Relaxed structures: Fe3GaO6

In Fe3GaO6, one Ga atom in 4 was replaced by Ge, Cd or Pb. All runs used one cell of 40 atoms, in which the atoms and the lattice relaxed.

Fe3GaO6 (R3), spin-polarized, relaxed in PBE (VASP):
{"group": "R3", "cell": {"a": 5.048, "c": 13.819}, "sites": [["Fe", "3a", 0, 0, 0.1457], ["Fe", "3a", 0, 0, 0.3581], ["Fe", "3a", 0, 0, 0.642], ["Ga", "3a", 0, 0, 0.8544], ["O", "9b", 0.0052, 0.3109, 0.7511], ["O", "9b", 0.028, 0.6674, 0.9154]]}

Ge substituting for Ga in Fe3GaO6 (R3), 1 in 4, spin-polarized, relaxed in PBE (VASP):
{"group": "R3", "cell": {"a": 10.091, "c": 13.837}, "sites": [["Fe", "3a", 0, 0, 0.3603], ["Fe", "3a", 0, 0, 0.6434], ["Fe", "3a", 0, 0, 0.8544], ["Fe", "9b", 0.0004, 0.4998, 0.6419], ["Fe", "9b", 0.1659, 0.8322, 0.69], ["Fe", "9b", 0.1677, 0.3367, 0.1875], ["Ga", "9b", 0.167, 0.8322, 0.4787], ["Ge", "3a", 0, 0, 0.1506], ["O", "9b", 0.001, 0.154, 0.7512], ["O", "9b", 0.0023, 0.3477, 0.249], ["O", "9b", 0.0028, 0.8517, 0.2463], ["O", "9b", 0.0111, 0.1708, 0.0871], ["O", "9b", 0.0112, 0.831, 0.5823], ["O", "9b", 0.0161, 0.6805, 0.0835], ["O", "9b", 0.1643, 0.4841, 0.0843], ["O", "9b", 0.1686, 0.6802, 0.5819]]}

Cd substituting for Ga in Fe3GaO6 (R3), 1 in 4, spin-polarized, relaxed in PBE (VASP):
{"group": "R3", "cell": {"a": 10.166, "c": 13.859}, "sites": [["Cd", "3a", 0, 0, 0.1322], ["Fe", "3a", 0, 0, 0.3554], ["Fe", "3a", 0, 0, 0.6429], ["Fe", "3a", 0, 0, 0.8562], ["Fe", "9b", 0.0068, 0.5035, 0.3561], ["Fe", "9b", 0.1654, 0.8315, 0.1891], ["Fe", "9b", 0.166, 0.334, 0.9767], ["Ga", "9b", 0.0011, 0.5004, 0.1446], ["O", "9b", 0.0018, 0.8373, 0.2555], ["O", "9b", 0.0036, 0.6552, 0.7535], ["O", "9b", 0.0039, 0.3461, 0.247], ["O", "9b", 0.0139, 0.8325, 0.5834], ["O", "9b", 0.0184, 0.2079, 0.0775], ["O", "9b", 0.1526, 0.0036, 0.7516], ["O", "9b", 0.1693, 0.6799, 0.5842], ["O", "9b", 0.1708, 0.4936, 0.0854]]}

Pb substituting for Ga in Fe3GaO6 (R3), 1 in 4, spin-polarized, relaxed in PBE (VASP):
{"group": "R3", "cell": {"a": 10.216, "c": 13.955}, "sites": [["Fe", "3a", 0, 0, 0.3614], ["Fe", "3a", 0, 0, 0.6445], ["Fe", "3a", 0, 0, 0.8562], ["Fe", "9b", 0.0097, 0.5056, 0.3545], ["Fe", "9b", 0.1659, 0.3337, 0.974], ["Fe", "9b", 0.1709, 0.8287, 0.1893], ["Ga", "9b", 0.1668, 0.8317, 0.4775], ["O", "9b", 0.0028, 0.6549, 0.7534], ["O", "9b", 0.0036, 0.349, 0.2464], ["O", "9b", 0.007, 0.841, 0.2549], ["O", "9b", 0.0134, 0.8338, 0.5838], ["O", "9b", 0.0151, 0.2053, 0.0784], ["O", "9b", 0.1521, 0.0032, 0.7512], ["O", "9b", 0.1687, 0.4923, 0.0868], ["O", "9b", 0.1696, 0.6801, 0.5836], ["Pb", "3a", 0, 0, 0.1364]]}
